Crystal record: Pt4Ni2Ge3 (Amm2)

The starting structure is that of Pt2Ge (P-62m), with 1/3 of the Pt replaced by Ni in one ordered arrangement.

We optimised the atoms and lattice with plane-wave PBEsol in GPAW, keeping the symmetry. For comparison we relaxed it with the machine-learned potential PET-OMat-S.

Computing times, on virtual CPUs of a shared server
Method | k-points | One run
PBEsol (GPAW) | 10×6×6 | 2.4 min on 6 CPUs
PET-OMat-S | n/a | under 1 s on 1 CPU
One run is the wall time to compute the 9-atom cell from scratch, at fixed geometry with those k-points, plus any analysis of its bands, orbitals and charges, which differs between methods.

A machine-learned potential finds that this structure, once disturbed, distorts and gains at least 5 meV per atom. The density of states is a broadened average over interpolated bands, and can be 20% or more from the value at the Fermi level itself. The orbitals' densities at the program's own Fermi level add up to more than the PBEsol density of states. Two such values in three are over 10% too low, and some by half. The properties listed below are for a state with no moment on Ni. The k-mesh alone can make changes of about 3% in the density of states, so its trend here is hardly resolved.

The crystal is orthorhombic (Amm2). Its primitive cell in POSCAR format:
Pt4Ni2Ge3
1.0
0 3.2571 0
-3.3601 0 -5.8732
-3.3601 0 5.8732
Ni Ge Pt
2 3 4
Direct
0.5 0.6227 0.9983
0.5 0.9983 0.6227
0 0.3358 0.6647
0 0.6647 0.3358
0.5 0.0001 0.0001
0.5 0.3774 0.3774
0 0.7257 0.7257
0 0.9883 0.287
0 0.287 0.9883

Formation energy (eV/atom): PBEsol gives −0.342, PET-OMat-S gives −0.308
Volume per atom (Å³): PBEsol gives 14.28, PET-OMat-S gives 14.95
Bulk modulus (GPa): PET-OMat-S gives 168
Density of states at E_F (states/eV per atom): PBEsol gives 0.27

It has no band gap in PBEsol, and the states at the Fermi level are mainly Ni d and Pt d.

At 0 K, PET-OMat-S finds it unstable, with imaginary vibration in a supercell of 18 atoms (down to 39i cm⁻¹).